Relaxed structures: SiGe

In SiGe, one Si atom in 16 was replaced by Al or P. All runs used one cell of 32 atoms, in which the atoms and the lattice relaxed.

P substituting for Si in SiGe (Pmma), 1 in 16, relaxed in PBEsol (GPAW):
{"group": "Fmm2", "cell": {"a": 15.655, "b": 15.679, "c": 11.111}, "sites": [["Ge", "8c", 0, 0.1257, 0.6289], ["Ge", "8c", 0, 0.1257, 0.1276], ["Ge", "16e", 0.1238, 0.1253, 0.4963], ["Ge", "16e", 0.1261, 0.1239, 0.997], ["Ge", "16e", 0.2492, 0.1248, 0.6277], ["P", "4a", 0, 0, 0.2535], ["Si", "4a", 0, 0, 0.7534], ["Si", "8b", 0.25, 0.25, 0.253], ["Si", "8c", 0, 0.2498, 0.2555], ["Si", "8d", 0.1237, 0, 0.3714], ["Si", "8d", 0.1259, 0, 0.8712], ["Si", "8d", 0.249, 0, 0.2517], ["Si", "16e", 0.1251, 0.2496, 0.8726]]}
